Crystal record: Ta2Pt9Ni (P4/mmm)

The starting structure is a calculated one from the Alexandria database (agm005838957).

We optimised the atoms and lattice with plane-wave PBEsol in our DFT code, keeping the symmetry. For comparison we relaxed it with the hybrid HSE06 (our DFT code) and the machine-learned potential SevenNet-0.

Computing times, on virtual CPUs of a shared Intel Xeon server
Method | k-points | One run
PBEsol (our DFT code) | 8×8×3 | 1.9 min on 1 CPU
rMGGAC (VASP) | 8×8×3 | not given
r2SCAN (our DFT code) | 8×8×3 | 2.6 min on 1 CPU
HISS (our DFT code) | 8×8×3 | 98 s on 16 CPUs
HSE06 (our DFT code) | 8×8×3 | 95 s on 16 CPUs
SevenNet-0 | n/a | under 1 s on 1 CPU
One run is the wall time to compute the 12-atom cell from scratch, at fixed geometry with those k-points, plus any analysis of its bands, orbitals and charges, which differs between methods.

HSE06 tends to make a metal's bands too wide and its moments too large, so a GGA is often nearer to measurement. The density of states is a broadened average over interpolated bands, and can be 20% or more from the value at the Fermi level itself. Bulk Ta2Pt9Ni was computed with parallel spins. At its relaxed geometry under PBEsol, the lower of two antiparallel starts ends within 15 meV per magnetic atom, so the true order is left open.

The crystal is tetragonal (P4/mmm). Its primitive cell in fractional coordinates:
a, b, c = 3.924, 3.924, 11.654 Å; α, β, γ = 90°, 90°, 90°
Ni 0 0 0
Ta 0 0 0.3228
Ta 0 0 0.6772
Pt 0.5 0.5 0
Pt 0 0.5 0.5
Pt 0.5 0 0.5
Pt 0.5 0.5 0.3332
Pt 0.5 0.5 0.6668
Pt 0 0.5 0.1656
Pt 0 0.5 0.8344
Pt 0.5 0 0.1656
Pt 0.5 0 0.8344

At 0 K, PBEsol finds no imaginary vibration at the zone centre.

Property | Method and value
Formation energy (eV/atom) | PBEsol gives −0.520, SevenNet-0 gives −0.490
Spin moment per atom (μB) | PBEsol gives 0.06, HSE06 gives 0.12
Volume per atom (Å³) | PBEsol gives 14.96, SevenNet-0 gives 15.49
Bulk modulus (GPa) | PBEsol gives 275, SevenNet-0 gives 237
Density of states within 0.4 eV of E_F (states/eV per atom) | PBEsol gives 0.76, HSE06 gives 0.32
Shear modulus (GPa) | PBEsol gives 108, SevenNet-0 gives 50

It has no band gap in PBEsol, and the states at the Fermi level are mainly Pt d and Ni d. It has none in HISS or HSE06 either.